Relaxed structures: CrBr3

In a sheet of CrBr3, every Br atom was replaced by Cl or I. Each began in the structure of CrBr3, and the atoms and the in-plane lattice relaxed within its symmetry.

A sheet of CrBr3, spin-polarized, relaxed in PBE (Quantum ESPRESSO):
8
Lattice="6.4402 0 0 -3.2201 5.5774 0 0 0 15.8633" pbc="T T F"
Br 4.129 0 6.494
Br 1.156 2.002 6.494
Br -2.065 3.576 6.494
Cr 3.22 1.859 7.932
Cr 0 3.718 7.932
Br 2.311 0 9.37
Br -1.156 2.002 9.37
Br 2.065 3.576 9.37

A sheet of CrBr3, spin-polarized, relaxed in r2SCAN (VASP):
8
Lattice="6.3804 0 0 -3.1902 5.5256 0 0 0 15.8633" pbc="T T F"
Br 4.111 0 6.497
Br 1.135 1.965 6.497
Br -2.056 3.56 6.497
Cr 3.19 1.842 7.932
Cr 0 3.684 7.932
Br 2.269 0 9.366
Br -1.135 1.965 9.366
Br 2.056 3.56 9.366

A sheet of CrBr3, spin-polarized, relaxed in LDA (CP2K):
8
Lattice="6.202 0 0 -3.101 5.3711 0 0 0 15.8633" pbc="T T F"
Br 4.028 0 6.52
Br 1.087 1.883 6.52
Br -2.014 3.488 6.52
Cr 3.101 1.79 7.932
Cr 0 3.581 7.932
Br 2.174 0 9.344
Br -1.087 1.883 9.344
Br 2.014 3.488 9.344

A sheet of CrCl3, spin-polarized, relaxed in PBE (Quantum ESPRESSO):
8
Lattice="6.0609 0 0 -3.0305 5.2489 0 0 0 15.6987" pbc="T T F"
Cl 3.879 0 6.514
Cl 1.091 1.889 6.514
Cl -1.94 3.359 6.514
Cr 3.03 1.75 7.849
Cr 0 3.499 7.849
Cl 2.182 0 9.185
Cl -1.091 1.889 9.185
Cl 1.94 3.359 9.185

A sheet of CrI3, spin-polarized, relaxed in PBE (Quantum ESPRESSO):
8
Lattice="7.0057 0 0 -3.5028 6.0671 0 0 0 16.1461" pbc="T T F"
I 4.485 0 6.51
I 1.26 2.183 6.51
I -2.242 3.884 6.51
Cr 3.503 2.022 8.073
Cr 0 4.045 8.073
I 2.521 0 9.636
I -1.26 2.183 9.636
I 2.242 3.884 9.636

A sheet of CrI3, spin-polarized, relaxed in LDA (CP2K):
8
Lattice="6.753 0 0 -3.3765 5.8482 0 0 0 16.1461" pbc="T T F"
I 4.38 0 6.534
I 1.186 2.055 6.534
I -2.19 3.793 6.534
Cr 3.376 1.949 8.073
Cr 0 3.899 8.073
I 2.373 0 9.612
I -1.186 2.055 9.612
I 2.19 3.793 9.612

A sheet of CrCl3, held on the lattice of CrBr3, spin-polarized, relaxed in PBE (Quantum ESPRESSO):
8
Lattice="6.4397 0 0 -3.2199 5.5769 0 0 0 15.8633" pbc="T T F"
Cl 4.033 0 6.637
Cl 1.203 2.084 6.637
Cl -2.016 3.493 6.637
Cr 3.22 1.859 7.932
Cr 0 3.718 7.932
Cl 2.407 0 9.226
Cl -1.203 2.084 9.226
Cl 2.016 3.493 9.226

A sheet of CrCl3, held on the lattice of CrBr3, spin-polarized, relaxed in r2SCAN (VASP):
8
Lattice="6.3803 0 0 -3.1902 5.5255 0 0 0 15.8633" pbc="T T F"
Cl 4.012 0 6.638
Cl 1.184 2.051 6.638
Cl -2.006 3.474 6.638
Cr 3.19 1.842 7.932
Cr 0 3.684 7.932
Cl 2.369 0 9.225
Cl -1.184 2.051 9.225
Cl 2.006 3.474 9.225
